Crystal record: Ag2YBiTe4 (P2/m)

Ag2YBiTe4 was modelled from Na2YBiTe4 (P2/m) by replacing Na by Ag.

r2SCAN: meta-GGA DFT (our DFT code), gave the structure
HSE06: hybrid DFT (VASP), at the r2SCAN geometry
PBEsol: plane-wave DFT (our DFT code), relaxed for itself

Computing times, on virtual CPUs of a shared AMD EPYC server
Method | k-points | One run
r2SCAN (our DFT code) | 4×6×3 | 72 s on 1 CPU
PBEsol (our DFT code) | 4×6×3 | 43 s on 1 CPU
v2-sregTM (VASP) | 4×6×3 | not given
mBJ (VASP) | 4×6×3 | not given
HSE06 (VASP) | 2×3×2 | not given
One run is the wall time to compute the 8-atom cell from scratch, at fixed geometry with those k-points, plus any analysis of its bands, orbitals and charges, which differs between methods.

A machine-learned potential finds that this structure, once disturbed, distorts and gains at least 51 meV per atom. Spin-orbit coupling is left out of the properties listed below, though the crystal holds Bi and Te.

Band gap (eV): r2SCAN gives 0.04, HSE06 gives 0.31, PBEsol gives 0.00
Formation energy (eV/atom): r2SCAN gives −0.605, PBEsol gives −0.472
Volume per atom (Å³): r2SCAN gives 29.51, PBEsol gives 27.96
Bulk modulus (GPa): PBEsol gives 58
Shear modulus (GPa): PBEsol gives 19
Debye temperature from elasticity (K): PBEsol gives 176

At 0 K, PBEsol finds a vibration that is very soft or unstable.

data_Ag2YBiTe4
_symmetry_space_group_name_H-M 'P2/m'
_symmetry_Int_Tables_number 10
_cell_length_a 7.449
_cell_length_b 4.408
_cell_length_c 7.643
_cell_angle_alpha 90
_cell_angle_beta 109.82
_cell_angle_gamma 90
loop_
_atom_site_label
_atom_site_fract_x
_atom_site_fract_y
_atom_site_fract_z
Ag1 0 0 0
Ag2 0 0.5 0.5
Y1 0.5 0.5 0
Te1 0.2439 0 0.752
Te2 0.2373 0.5 0.243
Bi1 0.5 0 0.5

Y has 6 Te at 3.10 to 3.12 Å; Ag has 6 Te at 3.03 to 3.08 Å; Bi has 6 Te at 3.14 to 3.15 Å.